Monoclinic Li2Na3Ag3Se4 from first principles

Li2Na3Ag3Se4 was modelled from KAg3Se2 (C2/m) by replacing 50% of the Ag by Na in an ordered pattern, then replacing K by Li.

We optimised the atoms and lattice with plane-wave PBE in GPAW, keeping the symmetry. We then ran the hybrid HSE06@PBE (GPAW) on the result. For comparison we relaxed it with the machine-learned potential MACE-MPA-0.

Computing times, on virtual CPUs of a shared server
Method | k-points | One run
PBE (GPAW) | 5×5×3 | 3.5 min on 4 CPUs
HSE06@PBE (GPAW) | 3×3×2 | 4.9 min on 4 CPUs
MACE-MPA-0 | n/a | under 1 s on 1 CPU
One run is the wall time to compute the 12-atom cell from scratch, at fixed geometry with those k-points, plus any analysis of its bands, orbitals and charges, which differs between methods.

An atom moved by 0.9 Å as the cell relaxed, so its bonds may not be those that it was built with. The cell's proportions changed by 25% as it relaxed. A machine-learned potential finds that this structure, once disturbed, distorts and gains at least 51 meV per atom.

The crystal is monoclinic (Cm). Its primitive cell in fractional coordinates:
a, b, c = 4.31, 10.157, 9.258 Å; α, β, γ = 131.67°, 90°, 102.25°
Li 0.8795 0.759 0.9907
Li 0.1226 0.2452 0.0119
Se 0.5057 0.0113 0.2775
Se 0.5157 0.0315 0.8006
Se 0.7539 0.5078 0.2581
Se 0.2702 0.5404 0.8252
Ag 0.9261 0.8521 0.5983
Ag 0.1115 0.223 0.4591
Ag 0.6157 0.2315 0.2286
Na 0.3031 0.6062 0.5648
Na 0.35 0.7 0.2426
Na 0.646 0.292 0.7425

Method | Band gap (eV) | Formation energy (eV/atom) | Volume per atom (Å³) | Harmonic-mean electron mass (m_e)
PBE | 0.41 | −0.673 | 24.19 | 0.207
HSE06@PBE | 1.08 | n/a | n/a | n/a
MACE-MPA-0 | n/a | −0.689 | 24.16 | n/a

In PBE the gap is direct; the valence edge is mainly Se p and Ag d.

At 0 K, MACE-MPA-0 finds it unstable against strain.